Triclinic Pb11Si from first principles

This crystal was derived from Ge11Si (Cm; itself made from Ge by substitution) by replacing Ge by Pb.

The DFT code relaxed the cell in PBE, with the DFT code's soft PAW datasets, plane waves to 420 eV, Gaussian smearing of 0.1 eV. A copy was also relaxed with the machine-learned potential PET-OMat-S.

Computing times, on virtual CPUs of a shared Intel Xeon (Granite Rapids) server
Method | k-points | One run
PBE | 7×4×3 | 3.2 min on 2 CPUs
PET-OMat-S | n/a | under 1 s on 1 CPU
One run is the wall time to compute the 12-atom cell from scratch, at fixed geometry with those k-points, plus any analysis of its bands, orbitals and charges, which differs between methods.

An atom moved by 2.5 Å as the cell relaxed, so its bonds may not be those that it was built with. The cell's proportions changed by 101% as it relaxed. The density of states is a broadened average over interpolated bands, and can be 20% or more from the value at the Fermi level itself. PBE: This metal's phonons change too much with the k-mesh or smearing to give.

data_Pb11Si
_symmetry_space_group_name_H-M 'P1'
_symmetry_Int_Tables_number 1
_cell_length_a 6.136
_cell_length_b 7.877
_cell_length_c 8.647
_cell_angle_alpha 67.36
_cell_angle_beta 89.7
_cell_angle_gamma 74.69
loop_
_atom_site_label
_atom_site_fract_x
_atom_site_fract_y
_atom_site_fract_z
Si1 0.0687 0.1879 0.5857
Pb1 0.9752 0.948 0.9853
Pb2 0.3793 0.1957 0.905
Pb3 0.7454 0.1794 0.2616
Pb4 0.3145 0.9361 0.3376
Pb5 0.6341 0.9473 0.6627
Pb6 0.5623 0.6871 0.0838
Pb7 0.1487 0.4273 0.1802
Pb8 0.488 0.4271 0.5036
Pb9 0.9076 0.6648 0.4233
Pb10 0.8091 0.4393 0.8282
Pb11 0.2171 0.7102 0.7431

At 0 K, PET-OMat-S finds no imaginary vibration in a supercell of 24 atoms. In PBE it is unstable against its elements.

Method | Formation energy (eV/atom) | Volume per atom (Å³) | Bulk modulus (GPa) | Density of states within 0.4 eV of E_F (states/eV per atom)
PBE | 0.086 | 30.82 | n/a | 0.44
PET-OMat-S | 0.103 | 31.20 | 37 | n/a

It has no band gap in PBE, and the states at the Fermi level are mainly Pb p. With 9×6×4 k-points in place of 7×4×3, PBE gives a density of states within 0.4 eV of E_F of 0.50 states/eV per atom. r2SCAN in a DFT program has no result, as its relaxation didn't settle in 14 steps.